Relaxed structures: Sc2Ni2Ge

Biaxial strain was applied to Sc2Ni2Ge in the (010) plane. Positive strain is tensile. Indices refer to the conventional cell of the ordered crystal (Immm). The atoms and the rest of the lattice relaxed, so that the only stress is the imposed one.

Sc2Ni2Ge (Immm), relaxed in r2SCAN+rVV10 (our DFT code):
{"group": "Immm", "cell": {"a": 4.005, "b": 5.02, "c": 7.707}, "sites": [["Ge", "2b", 0, 0.5, 0.5], ["Ni", "4g", 0, 0.2655, 0], ["Sc", "4i", 0, 0, 0.3006]]}

Sc2Ni2Ge (Immm), relaxed in HSE03 (our DFT code):
{"group": "Immm", "cell": {"a": 4.043, "b": 5.064, "c": 7.651}, "sites": [["Ge", "2b", 0, 0.5, 0.5], ["Ni", "4g", 0, 0.2637, 0], ["Sc", "4i", 0, 0, 0.2997]]}

Sc2Ni2Ge (Immm), relaxed in HSE06 (our DFT code):
{"group": "Immm", "cell": {"a": 4.044, "b": 5.061, "c": 7.635}, "sites": [["Ge", "2b", 0, 0.5, 0.5], ["Ni", "4g", 0, 0.2637, 0], ["Sc", "4i", 0, 0, 0.2998]]}

Sc2Ni2Ge (Immm), relaxed in LDA (CP2K):
{"group": "Immm", "cell": {"a": 3.971, "b": 4.948, "c": 7.471}, "sites": [["Ge", "2b", 0, 0.5, 0.5], ["Ni", "4g", 0, 0.2674, 0], ["Sc", "4i", 0, 0, 0.2984]]}

Sc2Ni2Ge (Immm), +1% biaxial strain in the (010) plane, relaxed in r2SCAN (our DFT code):
{"group": "Immm", "cell": {"a": 4.052, "b": 5.0, "c": 7.821}, "sites": [["Ge", "2b", 0, 0.5, 0.5], ["Ni", "4g", 0, 0.2641, 0], ["Sc", "4i", 0, 0, 0.3013]]}

Sc2Ni2Ge (Immm), +1% biaxial strain in the (010) plane, relaxed in PBEsol (our DFT code):
{"group": "Immm", "cell": {"a": 4.03, "b": 4.978, "c": 7.748}, "sites": [["Ge", "2b", 0, 0.5, 0.5], ["Ni", "4g", 0, 0.2643, 0], ["Sc", "4i", 0, 0, 0.3009]]}

Sc2Ni2Ge (Immm), +1% biaxial strain in the (010) plane, relaxed in r2SCAN+rVV10 (our DFT code):
{"group": "Immm", "cell": {"a": 4.045, "b": 4.985, "c": 7.785}, "sites": [["Ge", "2b", 0, 0.5, 0.5], ["Ni", "4g", 0, 0.2642, 0], ["Sc", "4i", 0, 0, 0.301]]}

Sc2Ni2Ge (Immm), +1% biaxial strain in the (010) plane, relaxed in HSE06 (our DFT code):
{"group": "Immm", "cell": {"a": 4.085, "b": 5.026, "c": 7.711}, "sites": [["Ge", "2b", 0, 0.5, 0.5], ["Ni", "4g", 0, 0.2625, 0], ["Sc", "4i", 0, 0, 0.3]]}

Sc2Ni2Ge (Immm), +1% biaxial strain in the (010) plane, relaxed in LDA (CP2K):
{"group": "Immm", "cell": {"a": 4.011, "b": 4.911, "c": 7.545}, "sites": [["Ge", "2b", 0, 0.5, 0.5], ["Ni", "4g", 0, 0.266, 0], ["Sc", "4i", 0, 0, 0.2987]]}

Sc2Ni2Ge (Immm), +2% biaxial strain in the (010) plane, relaxed in r2SCAN (our DFT code):
{"group": "Immm", "cell": {"a": 4.092, "b": 4.967, "c": 7.899}, "sites": [["Ge", "2b", 0, 0.5, 0.5], ["Ni", "4g", 0, 0.2629, 0], ["Sc", "4i", 0, 0, 0.3018]]}

Sc2Ni2Ge (Immm), +2% biaxial strain in the (010) plane, relaxed in PBEsol (our DFT code):
{"group": "Immm", "cell": {"a": 4.07, "b": 4.945, "c": 7.825}, "sites": [["Ge", "2b", 0, 0.5, 0.5], ["Ni", "4g", 0, 0.2631, 0], ["Sc", "4i", 0, 0, 0.3013]]}

Sc2Ni2Ge (Immm), +2% biaxial strain in the (010) plane, relaxed in r2SCAN+rVV10 (our DFT code):
{"group": "Immm", "cell": {"a": 4.085, "b": 4.952, "c": 7.862}, "sites": [["Ge", "2b", 0, 0.5, 0.5], ["Ni", "4g", 0, 0.2631, 0], ["Sc", "4i", 0, 0, 0.3014]]}

Sc2Ni2Ge (Immm), +2% biaxial strain in the (010) plane, relaxed in HSE06 (our DFT code):
{"group": "Immm", "cell": {"a": 4.125, "b": 4.995, "c": 7.788}, "sites": [["Ge", "2b", 0, 0.5, 0.5], ["Ni", "4g", 0, 0.2615, 0], ["Sc", "4i", 0, 0, 0.3003]]}

Sc2Ni2Ge (Immm), +2% biaxial strain in the (010) plane, relaxed in LDA (CP2K):
{"group": "Immm", "cell": {"a": 4.05, "b": 4.877, "c": 7.62}, "sites": [["Ge", "2b", 0, 0.5, 0.5], ["Ni", "4g", 0, 0.2648, 0], ["Sc", "4i", 0, 0, 0.299]]}

Sc2Ni2Ge (Immm), +3% biaxial strain in the (010) plane, relaxed in r2SCAN (our DFT code):
{"group": "Immm", "cell": {"a": 4.132, "b": 4.936, "c": 7.976}, "sites": [["Ge", "2b", 0, 0.5, 0.5], ["Ni", "4g", 0, 0.2618, 0], ["Sc", "4i", 0, 0, 0.3023]]}

Sc2Ni2Ge (Immm), +3% biaxial strain in the (010) plane, relaxed in PBEsol (our DFT code):
{"group": "Immm", "cell": {"a": 4.11, "b": 4.914, "c": 7.901}, "sites": [["Ge", "2b", 0, 0.5, 0.5], ["Ni", "4g", 0, 0.2619, 0], ["Sc", "4i", 0, 0, 0.3018]]}

Sc2Ni2Ge (Immm), +3% biaxial strain in the (010) plane, relaxed in r2SCAN+rVV10 (our DFT code):
{"group": "Immm", "cell": {"a": 4.125, "b": 4.922, "c": 7.939}, "sites": [["Ge", "2b", 0, 0.5, 0.5], ["Ni", "4g", 0, 0.262, 0], ["Sc", "4i", 0, 0, 0.3018]]}

Sc2Ni2Ge (Immm), +3% biaxial strain in the (010) plane, relaxed in HSE03 (our DFT code):
{"group": "Immm", "cell": {"a": 4.164, "b": 4.968, "c": 7.881}, "sites": [["Ge", "2b", 0, 0.5, 0.5], ["Ni", "4g", 0, 0.2605, 0], ["Sc", "4i", 0, 0, 0.3006]]}

Sc2Ni2Ge (Immm), +3% biaxial strain in the (010) plane, relaxed in HSE06 (our DFT code):
{"group": "Immm", "cell": {"a": 4.166, "b": 4.965, "c": 7.864}, "sites": [["Ge", "2b", 0, 0.5, 0.5], ["Ni", "4g", 0, 0.2605, 0], ["Sc", "4i", 0, 0, 0.3005]]}

Sc2Ni2Ge (Immm), +3% biaxial strain in the (010) plane, relaxed in LDA (CP2K):
{"group": "Immm", "cell": {"a": 4.09, "b": 4.844, "c": 7.695}, "sites": [["Ge", "2b", 0, 0.5, 0.5], ["Ni", "4g", 0, 0.2636, 0], ["Sc", "4i", 0, 0, 0.2992]]}

Sc2Ni2Ge (Immm), +3% biaxial strain in the (010) plane, other dimensions held, relaxed in r2SCAN (our DFT code):
{"group": "Immm", "cell": {"a": 4.132, "b": 5.035, "c": 7.976}, "sites": [["Ge", "2b", 0, 0.5, 0.5], ["Ni", "4g", 0, 0.2628, 0], ["Sc", "4i", 0, 0, 0.3024]]}

Sc2Ni2Ge (Immm), +3% biaxial strain in the (010) plane, other dimensions held, relaxed in PBEsol (our DFT code):
{"group": "Immm", "cell": {"a": 4.11, "b": 5.013, "c": 7.901}, "sites": [["Ge", "2b", 0, 0.5, 0.5], ["Ni", "4g", 0, 0.2629, 0], ["Sc", "4i", 0, 0, 0.3019]]}

Sc2Ni2Ge (Immm), +3% biaxial strain in the (010) plane, other dimensions held, relaxed in r2SCAN+rVV10 (our DFT code):
{"group": "Immm", "cell": {"a": 4.125, "b": 5.019, "c": 7.939}, "sites": [["Ge", "2b", 0, 0.5, 0.5], ["Ni", "4g", 0, 0.263, 0], ["Sc", "4i", 0, 0, 0.3019]]}

Sc2Ni2Ge (Immm), +3% biaxial strain in the (010) plane, other dimensions held, relaxed in HSE06 (our DFT code):
{"group": "Immm", "cell": {"a": 4.166, "b": 5.062, "c": 7.864}, "sites": [["Ge", "2b", 0, 0.5, 0.5], ["Ni", "4g", 0, 0.2611, 0], ["Sc", "4i", 0, 0, 0.3006]]}

Sc2Ni2Ge (Immm), +3% biaxial strain in the (010) plane, other dimensions held, relaxed in LDA (CP2K):
{"group": "Immm", "cell": {"a": 4.09, "b": 4.947, "c": 7.695}, "sites": [["Ge", "2b", 0, 0.5, 0.5], ["Ni", "4g", 0, 0.2651, 0], ["Sc", "4i", 0, 0, 0.2991]]}
